Relaxed structures: Si4Ge2As3P3

In a sheet of Si4Ge2As3P3, every Ge atom was replaced by Sn or Pb. Each began in the structure of Si4Ge2As3P3, and the atoms and the in-plane lattice relaxed within its symmetry.

A sheet of Sn2Si4As3P3, relaxed in PBE (VASP):
12
Lattice="11.2465 0.032 0 -0.632 3.6851 0 0 0 18.0071" pbc="T T F"
P 8.721 1.496 6.379
As 4.596 2.685 7.144
P 0.751 0.129 7.247
Sn 7.197 3.131 7.544
Si 10.444 1.791 7.843
Si 4.677 0.802 8.675
Sn 2.186 0.375 9.37
Si 7.042 3.104 10.126
Si 10.328 1.771 10.225
As 5.965 1.023 10.742
P 1.204 2.103 10.941
As 9.032 3.446 11.407

A sheet of Pb2Si4As3P3, relaxed in PBE (VASP):
12
Lattice="11.4707 0.0552 0 -0.6371 3.7148 0 0 0 18.0589" pbc="T T F"
P 8.995 1.543 6.317
As 4.663 2.712 7.184
P 0.747 0.128 7.253
Pb 7.381 3.178 7.537
Si 10.671 1.83 7.837
Si 4.81 0.825 8.702
Pb 2.247 0.385 9.452
Si 10.51 1.803 10.229
Si 7.185 3.144 10.189
As 6.106 1.047 10.771
P 1.105 2.102 11.069
As 9.205 3.491 11.411

A sheet of Pb2Si4As3P3, held on the lattice of Si4Ge2As3P3, relaxed in PBE (VASP):
12
Lattice="10.7912 -0.0028 0 -0.6176 3.6012 0 0 0 17.9044" pbc="T T F"
P 8.527 1.462 6.107
As 4.261 2.584 6.923
P 0.825 0.141 7.202
Pb 6.931 3.042 7.352
Si 10.061 1.725 7.754
Si 4.501 0.772 8.464
Pb 2.152 0.369 9.468
Si 6.727 3.007 10.019
Si 9.864 1.692 10.181
As 5.632 0.966 10.581
P 1.085 2.04 11.113
As 8.592 3.327 11.396
